Relaxed structures: Ba3RhC3N3

Films of Ba3RhC3N3 with (0001) faces were cut to different thicknesses. Each has the bulk's composition, and bare surfaces. The in-plane lattice was held at the bulk's, and all atoms relaxed.

The (0001) surface of Ba3RhC3N3 (P63/m), 5.7 Å film, relaxed in r2SCAN:
20
Lattice="9.2695 0 0 -4.6347 8.0276 0 0 0 15.8662" pbc="T T F"
N 1.253 2.477 6.53
C 0.78 3.611 6.494
C -1.898 5.547 6.494
N -3.116 5.704 6.53
C 1.118 6.898 6.494
N 1.863 7.874 6.53
Ba 3.154 0.427 6.575
Ba 7.323 2.518 6.575
Ba 3.427 5.082 6.575
Rh 0 5.352 6.7
Rh 4.635 2.676 9.166
N 2.771 0.153 9.337
N 7.751 2.323 9.337
Ba 1.208 2.945 9.291
Ba -2.688 5.509 9.291
N 3.382 5.551 9.337
Ba 1.48 7.601 9.291
C 3.517 1.13 9.373
C 6.532 2.481 9.373
C 3.855 4.417 9.373

The (0001) surface of Ba3RhC3N3 (P63/m), 5.7 Å film, relaxed in PBEsol:
20
Lattice="9.186 0 0 -4.593 7.9553 0 0 0 15.8662" pbc="T T F"
N 1.278 2.443 6.549
C 0.777 3.573 6.502
C -1.887 5.496 6.502
N -3.116 5.627 6.549
C 1.11 6.841 6.502
N 1.838 7.84 6.549
Ba 3.143 0.422 6.607
Ba 7.249 2.511 6.607
Ba 3.387 5.023 6.607
Rh 0 5.304 6.704
Rh 4.593 2.652 9.162
N 2.755 0.115 9.317
N 7.709 2.328 9.317
Ba 1.206 2.933 9.259
Ba -2.656 5.445 9.259
N 3.315 5.512 9.317
Ba 1.45 7.533 9.259
C 3.483 1.114 9.364
C 6.48 2.46 9.364
C 3.816 4.382 9.364

The (0001) surface of Ba3RhC3N3 (P63/m), 8.6 Å film, relaxed in r2SCAN:
30
Lattice="9.2695 0 0 -4.6347 8.0276 0 0 0 18.7324" pbc="T T F"
C 0.808 3.619 6.448
C -1.905 5.518 6.448
C 1.096 6.918 6.448
Ba 3.191 0.456 6.535
N 1.373 2.534 6.455
Ba 7.279 2.536 6.535
Ba 3.434 5.036 6.535
N -3.127 5.571 6.455
N 1.754 7.95 6.455
Rh 0 5.352 6.636
N 2.668 0.243 9.366
C 3.457 1.186 9.366
N 7.725 2.188 9.366
C 6.514 2.401 9.366
Rh 4.635 2.676 9.366
Ba 1.103 3.08 9.366
C 3.933 4.441 9.366
Ba -2.519 5.533 9.366
N 3.512 5.596 9.366
Ba 1.416 7.442 9.366
Rh 0 5.352 12.097
Ba 3.191 0.456 12.197
Ba 7.279 2.536 12.197
Ba 3.434 5.036 12.197
N 1.373 2.534 12.277
C 0.808 3.619 12.284
C -1.905 5.518 12.284
N -3.127 5.571 12.277
C 1.096 6.918 12.284
N 1.754 7.95 12.277

The (0001) surface of Ba3RhC3N3 (P63/m), 8.6 Å film, relaxed in PBEsol:
30
Lattice="9.186 0 0 -4.593 7.9553 0 0 0 18.7324" pbc="T T F"
N 1.432 2.523 6.487
C 0.809 3.584 6.486
N -3.124 5.454 6.487
C -1.893 5.462 6.486
C 1.084 6.864 6.486
N 1.692 7.934 6.487
Ba 3.202 0.462 6.588
Ba 7.185 2.542 6.588
Ba 3.393 4.951 6.588
Rh 0 5.304 6.679
N 2.636 0.215 9.366
C 3.419 1.172 9.366
N 7.681 2.175 9.366
C 6.461 2.375 9.366
Rh 4.593 2.652 9.366
Ba 1.101 3.054 9.366
C 3.898 4.408 9.366
Ba -2.499 5.475 9.366
N 3.461 5.564 9.366
Ba 1.398 7.382 9.366
Ba 3.202 0.462 12.145
Ba 7.185 2.542 12.145
Ba 3.393 4.951 12.145
Rh 0 5.304 12.053
N 1.432 2.523 12.245
C 0.809 3.584 12.247
N -3.124 5.454 12.245
C -1.893 5.462 12.247
C 1.084 6.864 12.247
N 1.692 7.934 12.245

The (0001) surface of Ba3RhC3N3 (P63/m), 11.5 Å film, relaxed in r2SCAN:
40
Lattice="9.2695 0 0 -4.6347 8.0276 0 0 0 21.5986" pbc="T T F"
N 1.369 2.531 6.446
C 0.812 3.624 6.432
C -1.902 5.512 6.432
N -3.127 5.577 6.446
C 1.09 6.919 6.432
N 1.759 7.947 6.446
Ba 3.176 0.423 6.522
Ba 7.315 2.539 6.522
Ba 3.413 5.065 6.522
Rh 0 5.352 6.636
N 2.668 0.245 9.302
C 3.462 1.181 9.329
N 7.724 2.189 9.302
C 6.516 2.408 9.329
Rh 4.635 2.676 9.312
Ba 1.103 3.036 9.342
C 3.926 4.439 9.329
Ba -2.557 5.554 9.342
N 3.512 5.594 9.302
Ba 1.454 7.465 9.342
Ba 3.181 0.563 12.256
N 1.122 2.433 12.296
Ba 7.191 2.473 12.256
C 0.709 3.589 12.27
Ba 3.532 4.991 12.256
Rh 0 5.352 12.286
C -1.881 5.62 12.27
N -3.089 5.839 12.296
C 1.173 6.847 12.27
N 1.966 7.783 12.296
Rh 4.635 2.676 14.963
Ba 1.222 2.963 15.076
Ba -2.68 5.488 15.076
Ba 1.458 7.604 15.076
N 2.876 0.08 15.153
C 3.544 1.109 15.166
C 6.537 2.515 15.166
N 7.762 2.451 15.153
C 3.823 4.404 15.166
N 3.266 5.497 15.153

The (0001) surface of Ba3RhC3N3 (P63/m), 11.5 Å film, relaxed in PBEsol:
40
Lattice="9.186 0 0 -4.593 7.9553 0 0 0 21.5986" pbc="T T F"
N 1.443 2.53 6.498
C 0.805 3.584 6.5
N -3.123 5.441 6.498
C -1.892 5.466 6.5
C 1.086 6.861 6.5
N 1.68 7.94 6.498
Ba 3.218 0.456 6.581
Ba 7.182 2.559 6.581
Ba 3.379 4.94 6.581
Rh 0 5.304 6.711
N 2.628 0.224 9.314
N 7.678 2.164 9.314
N 3.473 5.567 9.314
C 3.428 1.164 9.362
C 6.464 2.386 9.362
Rh 4.593 2.652 9.365
Ba 1.095 2.999 9.364
C 3.887 4.405 9.362
Ba -2.543 5.507 9.364
Ba 1.448 7.404 9.364
Ba 3.145 0.551 12.235
Ba 7.136 2.448 12.235
C 0.706 3.55 12.237
Ba 3.498 4.956 12.235
Rh 0 5.304 12.234
C -1.871 5.569 12.237
C 1.166 6.791 12.237
N 1.12 2.388 12.285
N -3.085 5.791 12.285
N 1.965 7.731 12.285
Rh 4.593 2.652 14.888
Ba 1.214 3.015 15.017
Ba -2.589 5.396 15.017
Ba 1.375 7.499 15.017
N 2.913 0.015 15.1
C 3.507 1.095 15.098
C 6.485 2.49 15.098
N 7.717 2.515 15.1
C 3.788 4.371 15.098
N 3.15 5.425 15.1
